Relaxed structures: Sc6GaAlC2

In Sc6GaAlC2, every Sc atom was replaced by Ti, Y or Lu. Each began in the structure of Sc6GaAlC2, and the atoms and the lattice relaxed within its symmetry.

Ti6GaAlC2 (P4/mmm), held on the lattice of Sc6GaAlC2, relaxed in PBEsol (GPAW):
{"group": "P4/mmm", "cell": {"a": 4.451, "c": 8.903}, "sites": [["Al", "1a", 0, 0, 0], ["C", "2h", 0.5, 0.5, 0.2507], ["Ga", "1b", 0, 0, 0.5], ["Ti", "1c", 0.5, 0.5, 0], ["Ti", "1d", 0.5, 0.5, 0.5], ["Ti", "4i", 0, 0.5, 0.2512]]}
